CoPt2Ni6 (C2/m)

CoPt2Ni6 was modelled from FePd2Ni6 (C2/m) by replacing Fe by Co, then replacing Pd by Pt.

How was it computed?
Structure relaxed by PBEsol in the program VASP. Also run on that structure: r2SCAN (VASP). Relaxed separately: the machine-learned potential SevenNet-0.

Computing times, on virtual CPUs of a shared Intel Xeon server
Method | k-points | One run
PBEsol (VASP) | 9×9×6 | not given
r2SCAN (VASP) | 9×9×6 | not given
MS-B86bl (VASP) | 9×9×6 | not given
SevenNet-0 | n/a | under 1 s on 1 CPU
PBEsol+DMFT (w2dynamics) | 10×10×6 | 15 min on 16 CPUs
One run is the wall time to compute the 9-atom cell from scratch, at fixed geometry with those k-points, plus any analysis of its bands, orbitals and charges, which differs between methods. DMFT's k-points and times are for primitive cells, which can have fewer atoms, and one run covers its bands and all the iterations of its loop.

The density of states is a broadened average over interpolated bands, and can be 20% or more from the value at the Fermi level itself. The spins were started parallel, and another order may lie lower.

Where are the atoms?
The crystal is monoclinic (C2/m). Its primitive cell in JSON:
{"lattice_angstrom": [[5.3796, -1.7834, -0.0159], [5.3796, 1.7834, -0.0159], [-1.8142, 0.0, 5.4186]], "species": ["Co", "Ni", "Ni", "Ni", "Ni", "Ni", "Ni", "Pt", "Pt"], "fractional": [[0.0, 0.0, 0.0], [0.1165, 0.1165, 0.6791], [0.8835, 0.8835, 0.3209], [0.2241, 0.2241, 0.3265], [0.7759, 0.7759, 0.6735], [0.3305, 0.3305, 0.9994], [0.6695, 0.6695, 0.0006], [0.4425, 0.4425, 0.6718], [0.5575, 0.5575, 0.3282]]}

What does the calculation predict?
Property | PBEsol | SevenNet-0 | r2SCAN
Formation energy (eV/atom) | −0.049 | −0.022 | n/a
Spin moment per atom (μB) | 0.72 | n/a | 0.80
Volume per atom (Å³) | 11.54 | 11.95 | n/a
Bulk modulus (GPa) | n/a | 255 | n/a
Density of states at E_F (states/eV per atom) | 1.36 | n/a | 0.95

It has no band gap in PBEsol, and the states at the Fermi level are mainly Ni d. Dynamical mean-field theory (PBEsol+DMFT in w2dynamics; U = 7.3 eV and J = 0.88 eV on Co d; U = 8.5 eV and J = 0.93 eV on Ni d) describes the paramagnet at 600 K. Such results depend on U and J. The paramagnet is a metal whose quasiparticles are damped, so its mass enhancement is rough. It has a mass enhancement of 2.3 and unscreened d moments of up to 1.3 μB.

What is known of its stability?
At 0 K, SevenNet-0 finds no imaginary vibration in a supercell of 72 atoms.